Relaxed structures: Pb2BiTaO6

In Pb2BiTaO6, every Pb atom was replaced by Ge, Sn or Ba. Each began in the structure of Pb2BiTaO6, and the atoms and the lattice relaxed within its symmetry.

Ba2BiTaO6 (Amm2), held on the lattice of Pb2BiTaO6, relaxed in PBEsol (VASP):
{"group": "Amm2", "cell": {"a": 8.067, "b": 6.326, "c": 6.524}, "sites": [["Ba", "4c", 0.2624, 0, 0.9821], ["Bi", "2b", 0.5, 0, 0.5097], ["O", "4c", 0.2166, 0, 0.5781], ["O", "4d", 0, 0.2285, 0.2901], ["O", "4e", 0.5, 0.2419, 0.7665], ["Ta", "2a", 0, 0, 0.4707]]}
